Relaxed structures: Ba3Mn2FeO9

Biaxial strain was applied to Ba3Mn2FeO9 in the (0001) plane. Positive strain is tensile. Indices refer to the conventional cell of the ordered crystal (P3m1). On the cubic axes of the simpler crystal in which Mn and Fe aren't told apart, (0001) is of the type {111}. The atoms and the rest of the lattice relaxed, so that the only stress is the imposed one.

Ba3Mn2FeO9 (P3m1), spin-polarized, relaxed in r2SCAN (VASP):
{"group": "P3m1", "cell": {"a": 5.564, "c": 6.835}, "sites": [["Ba", "1a", 0, 0, 0.9966], ["Ba", "1b", "1/3", "2/3", 0.3297], ["Ba", "1c", "2/3", "1/3", 0.6664], ["Fe", "1a", 0, 0, 0.4812], ["Mn", "1b", "1/3", "2/3", 0.8206], ["Mn", "1c", "2/3", "1/3", 0.1578], ["O", "3d", 0.1713, 0.3426, 0.6748], ["O", "3d", 0.3358, 0.1679, 0.3346], ["O", "3d", 0.5034, 0.0067, 0.0064]]}

Ba3Mn2FeO9 (P3m1), spin-polarized, relaxed in PBEsol (VASP):
{"group": "P3m1", "cell": {"a": 5.501, "c": 6.749}, "sites": [["Ba", "1a", 0, 0, 0.9966], ["Ba", "1b", "1/3", "2/3", 0.3307], ["Ba", "1c", "2/3", "1/3", 0.6668], ["Fe", "1a", 0, 0, 0.4839], ["Mn", "1b", "1/3", "2/3", 0.8234], ["Mn", "1c", "2/3", "1/3", 0.1589], ["O", "3d", 0.1695, 0.3391, 0.6732], ["O", "3d", 0.3358, 0.1679, 0.3345], ["O", "3d", 0.5026, 0.0053, 0.0055]]}

Ba3Mn2FeO9 (P3m1), -1.5% biaxial strain in the (0001) plane, spin-polarized, relaxed in r2SCAN (VASP):
{"group": "P3m1", "cell": {"a": 5.48, "c": 6.866}, "sites": [["Ba", "1a", 0, 0, 0.9977], ["Ba", "1b", "1/3", "2/3", 0.3307], ["Ba", "1c", "2/3", "1/3", 0.6663], ["Fe", "1a", 0, 0, 0.4858], ["Mn", "1b", "1/3", "2/3", 0.8232], ["Mn", "1c", "2/3", "1/3", 0.1589], ["O", "3d", 0.1697, 0.3393, 0.6732], ["O", "3d", 0.3365, 0.1682, 0.3341], ["O", "3d", 0.5023, 0.0046, 0.0052]]}

Ba3Mn2FeO9 (P3m1), -1.5% biaxial strain in the (0001) plane, spin-polarized, relaxed in PBEsol (VASP):
{"group": "P3m1", "cell": {"a": 5.419, "c": 6.772}, "sites": [["Ba", "1a", 0, 0, 0.9981], ["Ba", "1b", "1/3", "2/3", 0.3327], ["Ba", "1c", "2/3", "1/3", 0.666], ["Fe", "1a", 0, 0, 0.4906], ["Mn", "1b", "1/3", "2/3", 0.8291], ["Mn", "1c", "2/3", "1/3", 0.1611], ["O", "3d", 0.1676, 0.3351, 0.6701], ["O", "3d", 0.3357, 0.1679, 0.3334], ["O", "3d", 0.5017, 0.0035, 0.004]]}

Ba3Mn2FeO9 (P3m1), -0.75% biaxial strain in the (0001) plane, spin-polarized, relaxed in r2SCAN (VASP):
{"group": "P3m1", "cell": {"a": 5.522, "c": 6.85}, "sites": [["Ba", "1a", 0, 0, 0.9972], ["Ba", "1b", "1/3", "2/3", 0.3301], ["Ba", "1c", "2/3", "1/3", 0.6663], ["Fe", "1a", 0, 0, 0.4834], ["Mn", "1b", "1/3", "2/3", 0.8217], ["Mn", "1c", "2/3", "1/3", 0.1582], ["O", "3d", 0.1704, 0.3409, 0.6741], ["O", "3d", 0.3362, 0.1681, 0.3344], ["O", "3d", 0.5028, 0.0056, 0.0059]]}

Ba3Mn2FeO9 (P3m1), -0.75% biaxial strain in the (0001) plane, spin-polarized, relaxed in PBEsol (VASP):
{"group": "P3m1", "cell": {"a": 5.46, "c": 6.761}, "sites": [["Ba", "1a", 0, 0, 0.9974], ["Ba", "1b", "1/3", "2/3", 0.3316], ["Ba", "1c", "2/3", "1/3", 0.6663], ["Fe", "1a", 0, 0, 0.487], ["Mn", "1b", "1/3", "2/3", 0.8259], ["Mn", "1c", "2/3", "1/3", 0.1596], ["O", "3d", 0.1685, 0.337, 0.6719], ["O", "3d", 0.3357, 0.1679, 0.3341], ["O", "3d", 0.5022, 0.0044, 0.0048]]}

Ba3Mn2FeO9 (P3m1), +0.75% biaxial strain in the (0001) plane, spin-polarized, relaxed in r2SCAN (VASP):
{"group": "P3m1", "cell": {"a": 5.605, "c": 6.822}, "sites": [["Ba", "1a", 0, 0, 0.9959], ["Ba", "1b", "1/3", "2/3", 0.329], ["Ba", "1c", "2/3", "1/3", 0.6665], ["Fe", "1a", 0, 0, 0.4788], ["Mn", "1b", "1/3", "2/3", 0.8194], ["Mn", "1c", "2/3", "1/3", 0.1572], ["O", "3d", 0.1722, 0.3445, 0.6756], ["O", "3d", 0.3354, 0.1677, 0.3349], ["O", "3d", 0.504, 0.008, 0.0071]]}

Ba3Mn2FeO9 (P3m1), +0.75% biaxial strain in the (0001) plane, spin-polarized, relaxed in PBEsol (VASP):
{"group": "P3m1", "cell": {"a": 5.543, "c": 6.735}, "sites": [["Ba", "1a", 0, 0, 0.996], ["Ba", "1b", "1/3", "2/3", 0.3301], ["Ba", "1c", "2/3", "1/3", 0.6667], ["Fe", "1a", 0, 0, 0.4816], ["Mn", "1b", "1/3", "2/3", 0.8218], ["Mn", "1c", "2/3", "1/3", 0.1581], ["O", "3d", 0.1705, 0.3409, 0.6742], ["O", "3d", 0.3355, 0.1678, 0.335], ["O", "3d", 0.5032, 0.0064, 0.0061]]}

Ba3Mn2FeO9 (P3m1), +1.5% biaxial strain in the (0001) plane, spin-polarized, relaxed in r2SCAN (VASP):
{"group": "P3m1", "cell": {"a": 5.647, "c": 6.814}, "sites": [["Ba", "1a", 0, 0, 0.9951], ["Ba", "1b", "1/3", "2/3", 0.3284], ["Ba", "1c", "2/3", "1/3", 0.6667], ["Fe", "1a", 0, 0, 0.4759], ["Mn", "1b", "1/3", "2/3", 0.8177], ["Mn", "1c", "2/3", "1/3", 0.1568], ["O", "3d", 0.1733, 0.3466, 0.6764], ["O", "3d", 0.3349, 0.1675, 0.3354], ["O", "3d", 0.5047, 0.0095, 0.0079]]}

Ba3Mn2FeO9 (P3m1), +1.5% biaxial strain in the (0001) plane, spin-polarized, relaxed in PBEsol (VASP):
{"group": "P3m1", "cell": {"a": 5.584, "c": 6.726}, "sites": [["Ba", "1a", 0, 0, 0.9953], ["Ba", "1b", "1/3", "2/3", 0.3292], ["Ba", "1c", "2/3", "1/3", 0.6669], ["Fe", "1a", 0, 0, 0.4785], ["Mn", "1b", "1/3", "2/3", 0.8201], ["Mn", "1c", "2/3", "1/3", 0.1573], ["O", "3d", 0.1718, 0.3435, 0.6754], ["O", "3d", 0.3353, 0.1676, 0.3355], ["O", "3d", 0.5039, 0.0077, 0.0067]]}

Ba3Mn2FeO9 (P3m1), +1.5% biaxial strain in the (0001) plane, other dimensions held, spin-polarized, relaxed in r2SCAN (VASP):
{"group": "P3m1", "cell": {"a": 5.647, "c": 6.835}, "sites": [["Ba", "1a", 0, 0, 0.9949], ["Ba", "1b", "1/3", "2/3", 0.3281], ["Ba", "1c", "2/3", "1/3", 0.6666], ["Fe", "1a", 0, 0, 0.4745], ["Mn", "1b", "1/3", "2/3", 0.8168], ["Mn", "1c", "2/3", "1/3", 0.1562], ["O", "3d", 0.1735, 0.347, 0.6769], ["O", "3d", 0.3348, 0.1674, 0.3358], ["O", "3d", 0.5049, 0.0099, 0.0083]]}

Ba3Mn2FeO9 (P3m1), +1.5% biaxial strain in the (0001) plane, other dimensions held, spin-polarized, relaxed in PBEsol (VASP):
{"group": "P3m1", "cell": {"a": 5.584, "c": 6.75}, "sites": [["Ba", "1a", 0, 0, 0.995], ["Ba", "1b", "1/3", "2/3", 0.3289], ["Ba", "1c", "2/3", "1/3", 0.6669], ["Fe", "1a", 0, 0, 0.4775], ["Mn", "1b", "1/3", "2/3", 0.8193], ["Mn", "1c", "2/3", "1/3", 0.1568], ["O", "3d", 0.1719, 0.3439, 0.6758], ["O", "3d", 0.3353, 0.1676, 0.3357], ["O", "3d", 0.504, 0.0079, 0.007]]}
